Relaxed structures: RuSe2

One point defect at a time was put into RuSe2: Se vacancy; Ru-on-Se antisite; Ru vacancy. The perfect cell has 24 atoms. Its lattice was held, and the atoms relaxed.

A neutral Se vacancy in RuSe2 (Pa-3), 24-atom cell, relaxed in r2SCAN (VASP):
{"group": "R3", "cell": {"a": 8.445, "c": 20.685}, "sites": [["Ru", "3a", 0, 0, 0.0002], ["Ru", "3a", 0, 0, 0.5026], ["Ru", "9b", 0.0145, 0.503, 0.0016], ["Ru", "9b", 0.1671, 0.3344, 0.8325], ["Se", "3a", 0, 0, 0.1887], ["Se", "3a", 0, 0, 0.3108], ["Se", "3a", 0, 0, 0.7939], ["Se", "9b", 0.0048, 0.7511, 0.0638], ["Se", "9b", 0.0067, 0.7541, 0.5657], ["Se", "9b", 0.0881, 0.4189, 0.6029], ["Se", "9b", 0.0909, 0.4138, 0.105]]}

A neutral Se vacancy in RuSe2 (Pa-3), 24-atom cell, relaxed in PBEsol (VASP):
{"group": "R3", "cell": {"a": 8.371, "c": 20.505}, "sites": [["Ru", "3a", 0, 0, 0.0003], ["Ru", "3a", 0, 0, 0.5027], ["Ru", "9b", 0.0133, 0.5024, 0.0015], ["Ru", "9b", 0.167, 0.8329, 0.8326], ["Se", "3a", 0, 0, 0.1877], ["Se", "3a", 0, 0, 0.3111], ["Se", "3a", 0, 0, 0.7946], ["Se", "9b", 0.0024, 0.7498, 0.0633], ["Se", "9b", 0.0042, 0.7524, 0.5655], ["Se", "9b", 0.087, 0.4199, 0.6032], ["Se", "9b", 0.09, 0.4149, 0.1053]]}

A neutral Ru-on-Se antisite in RuSe2 (Pa-3), 24-atom cell, spin-polarized, relaxed in r2SCAN (VASP):
{"group": "R3", "cell": {"a": 8.445, "c": 20.685}, "sites": [["Ru", "3a", 0, 0, 0.4993], ["Ru", "3a", 0, 0, 0.6956], ["Ru", "3a", 0, 0, 0.9987], ["Ru", "9b", 0.1693, 0.8306, 0.8334], ["Ru", "9b", 0.1694, 0.3408, 0.3339], ["Se", "3a", 0, 0, 0.1907], ["Se", "3a", 0, 0, 0.3102], ["Se", "3a", 0, 0, 0.8093], ["Se", "9b", 0.0034, 0.7522, 0.0626], ["Se", "9b", 0.0075, 0.7557, 0.5631], ["Se", "9b", 0.0871, 0.4134, 0.6027], ["Se", "9b", 0.0876, 0.412, 0.103]]}

A neutral Ru-on-Se antisite in RuSe2 (Pa-3), 24-atom cell, spin-polarized, relaxed in PBEsol (VASP):
{"group": "R3", "cell": {"a": 8.371, "c": 20.505}, "sites": [["Ru", "3a", 0, 0, 0.4991], ["Ru", "3a", 0, 0, 0.6959], ["Ru", "3a", 0, 0, 0.9985], ["Ru", "9b", 0.1691, 0.8306, 0.8334], ["Ru", "9b", 0.1694, 0.3409, 0.3339], ["Se", "3a", 0, 0, 0.19], ["Se", "3a", 0, 0, 0.3117], ["Se", "3a", 0, 0, 0.8098], ["Se", "9b", 0.0008, 0.751, 0.0622], ["Se", "9b", 0.0052, 0.7546, 0.5627], ["Se", "9b", 0.0859, 0.4148, 0.6029], ["Se", "9b", 0.0868, 0.4131, 0.1032]]}

A neutral Ru vacancy in RuSe2 (Pa-3), 24-atom cell, relaxed in r2SCAN (VASP):
{"group": "R-3", "cell": {"a": 8.445, "c": 20.685}, "sites": [["Ru", "3a", 0, 0, 0], ["Ru", "9d", 0, 0.5, 0.5], ["Ru", "9e", 0, 0.5, 0], ["Se", "6c", 0, 0, 0.1905], ["Se", "6c", 0, 0, 0.3103], ["Se", "18f", 0.0059, 0.7474, 0.564], ["Se", "18f", 0.0121, 0.756, 0.064]]}

A neutral Ru vacancy in RuSe2 (Pa-3), 24-atom cell, relaxed in PBEsol (VASP):
{"group": "R-3", "cell": {"a": 8.371, "c": 20.505}, "sites": [["Ru", "3a", 0, 0, 0], ["Ru", "9d", 0, 0.5, 0.5], ["Ru", "9e", 0, 0.5, 0], ["Se", "6c", 0, 0, 0.1897], ["Se", "6c", 0, 0, 0.3109], ["Se", "18f", 0.0032, 0.7479, 0.5631], ["Se", "18f", 0.0097, 0.7548, 0.0637]]}
